Relaxed structures: BaGaP2O8

One point defect at a time was put into BaGaP2O8: P vacancy; Ga interstitial. The perfect cell has 36 atoms. Its lattice was held, and the atoms relaxed.

BaGaP2O8 (P-3), relaxed in r2SCAN+D3(BJ)-ATM+SOC:
{"group": "P-3", "cell": {"a": 4.937, "c": 7.423}, "sites": [["Ba", "1a", 0, 0, 0], ["Ga", "1b", 0, 0, 0.5], ["O", "2d", "1/3", "2/3", 0.9273], ["O", "6g", 0.0759, 0.3423, 0.6597], ["P", "2d", "1/3", "2/3", 0.7201]]}

A neutral Ga interstitial in BaGaP2O8 (P-3), 36-atom cell, relaxed in r2SCAN:
{"group": "R3", "cell": {"a": 8.592, "c": 22.369}, "sites": [["Ba", "9b", 0.0318, 0.6907, 0.0052], ["Ga", "3a", 0, 0, 0.5923], ["Ga", "9b", 0.0244, 0.6834, 0.8288], ["O", "3a", 0, 0, 0.0193], ["O", "3a", 0, 0, 0.3652], ["O", "3a", 0, 0, 0.6794], ["O", "9b", 0.0034, 0.3115, 0.3104], ["O", "9b", 0.0676, 0.5116, 0.5482], ["O", "9b", 0.0734, 0.5455, 0.887], ["O", "9b", 0.0982, 0.5331, 0.2295], ["O", "9b", 0.1908, 0.1363, 0.7722], ["O", "9b", 0.1919, 0.1342, 0.4547], ["O", "9b", 0.1941, 0.1205, 0.1086], ["P", "3a", 0, 0, 0.0874], ["P", "3a", 0, 0, 0.4333], ["P", "3a", 0, 0, 0.752], ["P", "9b", 0.0094, 0.3208, 0.2429]]}

A neutral Ga interstitial in BaGaP2O8 (P-3), 36-atom cell, relaxed in PBEsol:
{"group": "R3", "cell": {"a": 8.593, "c": 22.228}, "sites": [["Ba", "9b", 0.0084, 0.6421, 0.6613], ["Ga", "3a", 0, 0, 0.7417], ["Ga", "9b", 0.0073, 0.6507, 0.8376], ["O", "3a", 0, 0, 0.3155], ["O", "3a", 0, 0, 0.6546], ["O", "3a", 0, 0, 0.97], ["O", "9b", 0.0236, 0.3533, 0.688], ["O", "9b", 0.056, 0.8637, 0.5614], ["O", "9b", 0.06, 0.8665, 0.8797], ["O", "9b", 0.0738, 0.8784, 0.2254], ["O", "9b", 0.1804, 0.4021, 0.1176], ["O", "9b", 0.1942, 0.7872, 0.7787], ["O", "9b", 0.2006, 0.43, 0.4376], ["P", "3a", 0, 0, 0.2467], ["P", "3a", 0, 0, 0.5816], ["P", "3a", 0, 0, 0.9011], ["P", "9b", 0.0211, 0.3457, 0.7563]]}

A neutral Ga interstitial in BaGaP2O8 (P-3), 36-atom cell, relaxed in r2SCAN+D3(BJ)-ATM+SOC:
{"group": "R3", "cell": {"a": 8.55, "c": 22.268}, "sites": [["Ba", "9b", 0.0301, 0.6911, 0.0051], ["Ga", "3a", 0, 0, 0.5917], ["Ga", "9b", 0.0218, 0.6819, 0.8292], ["O", "3a", 0, 0, 0.0199], ["O", "3a", 0, 0, 0.3639], ["O", "3a", 0, 0, 0.679], ["O", "9b", 0.0035, 0.3162, 0.3109], ["O", "9b", 0.0704, 0.5152, 0.5489], ["O", "9b", 0.0742, 0.5442, 0.8873], ["O", "9b", 0.0971, 0.5344, 0.2283], ["O", "9b", 0.1923, 0.1347, 0.7722], ["O", "9b", 0.1933, 0.1322, 0.4539], ["O", "9b", 0.1954, 0.1194, 0.1094], ["P", "3a", 0, 0, 0.0883], ["P", "3a", 0, 0, 0.4323], ["P", "3a", 0, 0, 0.7519], ["P", "9b", 0.0075, 0.3214, 0.243]]}
